Relaxed structures: InAu5Sb2

Films of InAu5Sb2 were cut with (100) or (110) faces. Each has the bulk's composition, and bare surfaces. Indices refer to the conventional cell of the ordered crystal (P21/m). The in-plane lattice was held at the bulk's, and all atoms relaxed.

InAu5Sb2 (P21/m), relaxed in PBEsol:
{"group": "P2_1/m", "cell": {"a": 4.892, "b": 12.186, "c": 5.795, "beta": 98.06}, "sites": [["Au", "2e", 0.1566, 0.75, 0.4797], ["Au", "4f", 0.1911, 0.5327, 0.7094], ["Au", "4f", 0.3115, 0.1394, 0.3724], ["In", "2e", 0.2499, 0.25, 0.9286], ["Sb", "4f", 0.2994, 0.575, 0.1862]]}

The (100) surface of InAu5Sb2 (P21/m), 9.7 Å film, relaxed in r2SCAN:
32
Lattice="12.2711 0 0 0 5.9354 0 0 0 20.8773" pbc="T T F"
Sb 0.898 3.809 6.209
Sb 5.237 3.809 6.209
In 9.203 5.423 6.626
Au 3.068 2.279 6.837
Au 7.601 3.26 7.242
Au 10.805 3.26 7.242
Au 1.221 0.248 7.374
Au 4.915 0.248 7.374
Au 9.203 1.504 8.557
Au 1.097 2.58 8.882
Au 5.039 2.58 8.882
In 3.068 4.699 8.875
Sb 7.016 0.213 9.508
Sb 11.39 0.213 9.508
Au 7.783 3.503 10.128
Au 10.623 3.503 10.128
Au 1.648 0.41 10.75
Au 4.488 0.41 10.75
Sb 0.881 3.699 11.37
Sb 5.255 3.699 11.37
Au 7.233 1.332 11.995
Au 11.174 1.332 11.995
In 9.203 5.149 12.002
Au 3.068 2.408 12.32
Au 7.356 3.665 13.503
Au 11.05 3.665 13.503
Au 1.466 0.652 13.636
Au 4.67 0.652 13.636
Au 9.203 1.633 14.04
In 3.068 4.425 14.252
Sb 7.034 0.103 14.668
Sb 11.373 0.103 14.668

The (100) surface of InAu5Sb2 (P21/m), 9.7 Å film, relaxed in PBEsol:
32
Lattice="12.185 0 0 0 5.7952 0 0 0 20.8773" pbc="T T F"
Sb 0.897 3.766 6.211
Sb 5.196 3.766 6.211
In 9.139 5.251 6.62
Au 3.046 2.306 6.936
Au 7.516 3.153 7.272
Au 10.761 3.153 7.272
Au 1.208 0.311 7.408
Au 4.885 0.311 7.408
Au 9.139 1.415 8.548
Au 1.004 2.616 8.914
Au 5.089 2.616 8.914
In 3.046 4.623 8.936
Sb 6.942 0.131 9.425
Sb 11.336 0.131 9.425
Au 7.72 3.307 10.133
Au 10.557 3.307 10.133
Au 1.628 0.513 10.744
Au 4.465 0.513 10.744
Sb 0.849 3.688 11.453
Sb 5.243 3.688 11.453
In 9.139 4.992 11.942
Au 7.096 1.204 11.964
Au 11.181 1.204 11.964
Au 3.046 2.405 12.329
Au 7.3 3.509 13.469
Au 10.977 3.509 13.469
Au 1.424 0.667 13.606
Au 4.669 0.667 13.606
Au 9.139 1.513 13.941
In 3.046 4.364 14.257
Sb 6.989 0.053 14.667
Sb 11.288 0.053 14.667
